Relaxed structures: Zn2Sn2PSb3

In Zn2Sn2PSb3, one Sn atom in 8 was replaced by Ga or In. All runs used one cell of 32 atoms, in which the atoms and the lattice relaxed.

Zn2Sn2PSb3 (C2), relaxed in HSE06:
{"group": "C2", "cell": {"a": 13.73, "b": 6.172, "c": 6.147, "beta": 116.27}, "sites": [["P", "2b", 0, 0.2167, 0.5], ["Sb", "2a", 0, 0.7472, 0], ["Sb", "4c", 0.2495, 0.7269, 0.7779], ["Sn", "4c", 0.121, 0.461, 0.3853], ["Zn", "4c", 0.115, 0.999, 0.8405]]}

Ga substituting for Sn in Zn2Sn2PSb3 (C2), 1 in 8, relaxed in r2SCAN:
32
Lattice="-2.6841 6.1047 5.4657 -2.7016 -6.1208 5.4752 13.6695 0.0195 0.0227" pbc="T T T"
Zn 11.617 -0.02 0.914
Ga 7.406 -0.242 2.132
P 5.583 -1.692 2.724
P 12.32 1.301 2.759
Sn 10.331 -3.254 3.351
Sn 3.571 -0.25 3.357
Sn 10.321 2.795 3.39
Sb 8.09 1.302 4.192
Sb 8.127 -4.712 4.309
Sb 1.332 -1.678 4.284
Sb 1.315 4.442 4.278
Zn 6.101 -3.048 4.593
Zn -0.677 -0.01 4.605
Zn 6.192 3.071 4.635
Sb 10.968 -1.5 5.488
Sb 4.155 1.547 5.473
Sb 10.957 4.606 5.479
Sb 4.209 -4.65 5.593
Zn 2.193 -3.09 6.345
Zn 8.952 0.044 6.331
Zn 2.169 3.086 6.383
Sb 0.154 -4.73 6.661
Sb 6.989 -1.675 6.676
Sb 0.178 1.387 6.676
Sb 6.854 4.533 6.723
Sn -2.089 -3.308 7.576
Sn 4.757 -0.24 7.592
Sn -2.071 2.811 7.568
P 2.799 -1.777 8.225
P 9.622 1.315 8.212
Sn 0.856 -0.222 8.884
Zn -3.405 -0.016 10.057

Ga substituting for Sn in Zn2Sn2PSb3 (C2), 1 in 8, relaxed in PBEsol:
32
Lattice="-2.6662 6.0717 5.4379 -2.6803 -6.0844 5.4452 13.5792 0.0158 0.027" pbc="T T T"
Zn 11.541 -0.024 0.924
Ga 7.361 -0.244 2.126
P 5.547 -1.688 2.712
P 12.238 1.285 2.748
Sn 10.259 -3.24 3.339
Sn 3.542 -0.248 3.345
Sn 10.249 2.777 3.381
Sb 8.024 1.288 4.184
Sb 8.066 -4.694 4.306
Sb 1.314 -1.674 4.278
Sb 1.297 4.412 4.271
Zn 6.06 -3.031 4.562
Zn -0.675 -0.01 4.572
Zn 6.156 3.059 4.605
Sb 4.132 1.556 5.445
Sb 10.892 -1.479 5.462
Sb 10.886 4.594 5.454
Sb 4.191 -4.616 5.571
Zn 2.188 -3.071 6.318
Zn 8.895 0.048 6.309
Zn 2.157 3.07 6.359
Sb 0.167 -4.708 6.61
Sb 6.956 -1.674 6.629
Sb 0.19 1.372 6.626
Sb 6.808 4.504 6.681
Sn -2.065 -3.288 7.531
Sn -2.047 2.797 7.524
Sn 4.734 -0.239 7.551
P 2.782 -1.774 8.183
P 9.561 1.302 8.172
Sn 0.851 -0.219 8.842
Zn -3.379 -0.011 9.993

Ga substituting for Sn in Zn2Sn2PSb3 (C2), 1 in 8, relaxed in HSE06:
32
Lattice="-2.6832 6.1206 5.5001 -2.7125 -6.1368 5.5039 13.6508 0.0328 0.0011" pbc="T T T"
Zn 11.604 -0.007 0.9
Ga 7.389 -0.233 2.13
P 5.561 -1.674 2.729
P 12.302 1.343 2.752
Sn 10.305 -3.245 3.351
Sn 3.556 -0.241 3.371
Sn 10.301 2.82 3.391
Sb 8.09 1.309 4.184
Sb 8.117 -4.72 4.294
Sb 1.332 -1.684 4.283
Sb 1.324 4.45 4.28
Zn 6.077 -3.05 4.608
Zn -0.687 -0.009 4.632
Zn 6.184 3.086 4.655
Sb 10.941 -1.513 5.494
Sb 4.143 1.535 5.492
Sb 10.943 4.607 5.487
Sb 4.186 -4.675 5.603
Zn 2.176 -3.091 6.376
Zn 8.928 0.056 6.354
Zn 2.155 3.095 6.416
Sb 0.13 -4.742 6.71
Sb 6.955 -1.672 6.712
Sb 0.157 1.388 6.726
Sb 6.836 4.551 6.758
Sn -2.1 -3.31 7.616
Sn 4.739 -0.228 7.624
Sn -2.077 2.825 7.612
P 9.598 1.358 8.24
P 2.783 -1.751 8.261
Sn 0.839 -0.215 8.928
Zn -3.414 -0.013 10.117

In substituting for Sn in Zn2Sn2PSb3 (C2), 1 in 8, relaxed in r2SCAN:
32
Lattice="-2.6956 6.1244 5.4767 -2.7171 -6.1515 5.4965 13.7483 0.0238 0.0276" pbc="T T T"
Zn 11.739 -0.006 0.889
In 7.456 -0.243 2.127
P 5.496 -1.774 2.758
P 12.385 1.327 2.753
Sn 10.411 -3.301 3.384
Sn 3.548 -0.264 3.395
Sn 10.411 2.85 3.406
Sb 8.169 -4.728 4.321
Sb 1.284 -1.672 4.302
Sb 8.205 1.379 4.305
Sb 1.347 4.45 4.288
Zn 6.137 -3.066 4.616
Zn -0.733 -0.014 4.589
Zn 6.208 3.074 4.629
Sb 4.182 -4.601 5.52
Sb 11.015 -1.518 5.513
Sb 4.178 1.543 5.498
Sb -2.664 4.618 5.474
Zn 2.176 -3.076 6.362
Zn 9.018 0.032 6.404
Zn 2.146 3.044 6.388
Sb 0.165 -4.75 6.717
Sb 7.023 -1.677 6.699
Sb 0.138 1.362 6.666
Sb 7.032 4.478 6.712
Sn -2.093 -3.325 7.602
Sn 4.792 -0.244 7.62
Sn -2.082 2.815 7.593
P 2.821 -1.776 8.249
P -4.039 1.279 8.251
Sn 0.853 -0.23 8.877
Zn -3.36 -0.02 10.113

In substituting for Sn in Zn2Sn2PSb3 (C2), 1 in 8, relaxed in PBEsol:
32
Lattice="-2.6726 6.0858 5.444 -2.6969 -6.1161 5.4659 13.659 0.0271 0.0376" pbc="T T T"
Zn 11.666 -0.003 0.9
In 7.414 -0.24 2.121
P 5.466 -1.765 2.746
P 12.306 1.315 2.743
Sn 10.337 -3.28 3.375
Sn 3.52 -0.262 3.384
Sn 10.34 2.834 3.398
Sb 8.106 -4.705 4.322
Sb 1.266 -1.668 4.297
Sb 8.143 1.364 4.302
Sb 1.335 4.415 4.28
Zn 6.098 -3.044 4.587
Zn -0.733 -0.014 4.553
Zn 6.171 3.06 4.6
Sb -2.639 4.603 5.44
Sb 4.162 -4.564 5.498
Sb 10.942 -1.492 5.49
Sb 4.158 1.55 5.471
Zn 2.169 -3.054 6.337
Zn 8.962 0.038 6.388
Zn 2.139 3.024 6.363
Sb 0.154 1.343 6.612
Sb 0.181 -4.727 6.668
Sb 6.994 -1.673 6.652
Sb 6.996 4.449 6.666
Sn -2.055 2.796 7.546
Sn -2.071 -3.307 7.555
Sn 4.772 -0.243 7.579
P 2.81 -1.774 8.206
P -4.005 1.264 8.206
Sn 0.85 -0.232 8.832
Zn -3.329 -0.019 10.048

In substituting for Sn in Zn2Sn2PSb3 (C2), 1 in 8, relaxed in HSE06:
32
Lattice="-2.6981 6.129 5.5065 -2.7258 -6.1593 5.5269 13.7481 0.0308 0.0138" pbc="T T T"
Zn 11.741 0.001 0.878
In 7.452 -0.235 2.131
P 5.488 -1.751 2.767
P 12.388 1.357 2.753
Sn 10.404 -3.289 3.388
Sn 3.539 -0.258 3.411
Sn 10.408 2.858 3.412
Sb 8.177 -4.731 4.315
Sb 1.29 -1.679 4.306
Sb 8.216 1.377 4.304
Sb 1.357 4.451 4.289
Zn 6.126 -3.068 4.632
Zn -0.74 -0.015 4.616
Zn 6.207 3.08 4.65
Sb 4.174 -4.626 5.537
Sb 11.008 -1.535 5.529
Sb 4.173 1.525 5.521
Sb -2.665 4.594 5.501
Zn 2.169 -3.081 6.392
Zn 9.008 0.036 6.431
Zn 2.138 3.048 6.419
Sb 7.004 -1.682 6.744
Sb 0.121 1.358 6.716
Sb 0.144 -4.76 6.769
Sb 7.02 4.486 6.751
Sn -2.103 -3.324 7.641
Sn -2.087 2.82 7.633
Sn 4.784 -0.238 7.652
P 2.813 -1.755 8.286
P -4.047 1.304 8.298
Sn 0.843 -0.229 8.919
Zn -3.371 -0.021 10.17
